Relaxed structures: Li2IrGa

In Li2IrGa, every Ga atom was replaced by Zn, Cd or In. Each began in the structure of Li2IrGa, and the atoms and the lattice relaxed within its symmetry.

Li2IrGa (F-43m), relaxed in optB86b-vdW (VASP):
{"group": "F-43m", "cell": {"a": 5.967}, "sites": [["Ga", "4d", 0.25, 0.25, 0.75], ["Ir", "4a", 0, 0, 0], ["Li", "4b", 0, 0, 0.5], ["Li", "4c", 0.25, 0.25, 0.25]]}

Li2IrGa (F-43m), relaxed in rev-vdW-DF2 (CP2K):
{"group": "F-43m", "cell": {"a": 5.98}, "sites": [["Ga", "4d", 0.25, 0.25, 0.75], ["Ir", "4a", 0, 0, 0], ["Li", "4b", 0, 0, 0.5], ["Li", "4c", 0.25, 0.25, 0.25]]}

Li2IrZn (F-43m), relaxed in optB86b-vdW (VASP):
{"group": "F-43m", "cell": {"a": 5.974}, "sites": [["Ir", "4a", 0, 0, 0], ["Li", "4b", 0, 0, 0.5], ["Li", "4c", 0.25, 0.25, 0.25], ["Zn", "4d", 0.25, 0.25, 0.75]]}

Li2IrZn (F-43m), relaxed in rev-vdW-DF2 (CP2K):
{"group": "F-43m", "cell": {"a": 5.98}, "sites": [["Ir", "4a", 0, 0, 0], ["Li", "4b", 0, 0, 0.5], ["Li", "4c", 0.25, 0.25, 0.25], ["Zn", "4d", 0.25, 0.25, 0.75]]}

Li2IrCd (F-43m), relaxed in optB86b-vdW (VASP):
{"group": "F-43m", "cell": {"a": 6.285}, "sites": [["Cd", "4d", 0.25, 0.25, 0.75], ["Ir", "4a", 0, 0, 0], ["Li", "4b", 0, 0, 0.5], ["Li", "4c", 0.25, 0.25, 0.25]]}

Li2IrCd (F-43m), relaxed in r2SCAN (GPAW):
{"group": "F-43m", "cell": {"a": 6.261}, "sites": [["Cd", "4d", 0.25, 0.25, 0.75], ["Ir", "4a", 0, 0, 0], ["Li", "4b", 0, 0, 0.5], ["Li", "4c", 0.25, 0.25, 0.25]]}

Li2IrCd (F-43m), relaxed in rev-vdW-DF2 (CP2K):
{"group": "F-43m", "cell": {"a": 6.3}, "sites": [["Cd", "4d", 0.25, 0.25, 0.75], ["Ir", "4a", 0, 0, 0], ["Li", "4b", 0, 0, 0.5], ["Li", "4c", 0.25, 0.25, 0.25]]}

Li2IrIn (F-43m), relaxed in optB86b-vdW (VASP):
{"group": "F-43m", "cell": {"a": 6.284}, "sites": [["In", "4d", 0.25, 0.25, 0.75], ["Ir", "4a", 0, 0, 0], ["Li", "4b", 0, 0, 0.5], ["Li", "4c", 0.25, 0.25, 0.25]]}

Li2IrIn (F-43m), relaxed in rev-vdW-DF2 (CP2K):
{"group": "F-43m", "cell": {"a": 6.305}, "sites": [["In", "4d", 0.25, 0.25, 0.75], ["Ir", "4a", 0, 0, 0], ["Li", "4b", 0, 0, 0.5], ["Li", "4c", 0.25, 0.25, 0.25]]}

Li2IrCd (F-43m), held on the lattice of Li2IrGa, relaxed in PBEsol (GPAW):
{"group": "F-43m", "cell": {"a": 5.95}, "sites": [["Cd", "4d", 0.25, 0.25, 0.75], ["Ir", "4a", 0, 0, 0], ["Li", "4b", 0, 0, 0.5], ["Li", "4c", 0.25, 0.25, 0.25]]}

Li2IrCd (F-43m), held on the lattice of Li2IrGa, relaxed in optB86b-vdW (VASP):
{"group": "F-43m", "cell": {"a": 5.967}, "sites": [["Cd", "4d", 0.25, 0.25, 0.75], ["Ir", "4a", 0, 0, 0], ["Li", "4b", 0, 0, 0.5], ["Li", "4c", 0.25, 0.25, 0.25]]}

Li2IrCd (F-43m), held on the lattice of Li2IrGa, relaxed in rev-vdW-DF2 (CP2K):
{"group": "F-43m", "cell": {"a": 5.98}, "sites": [["Cd", "4d", 0.25, 0.25, 0.75], ["Ir", "4a", 0, 0, 0], ["Li", "4b", 0, 0, 0.5], ["Li", "4c", 0.25, 0.25, 0.25]]}
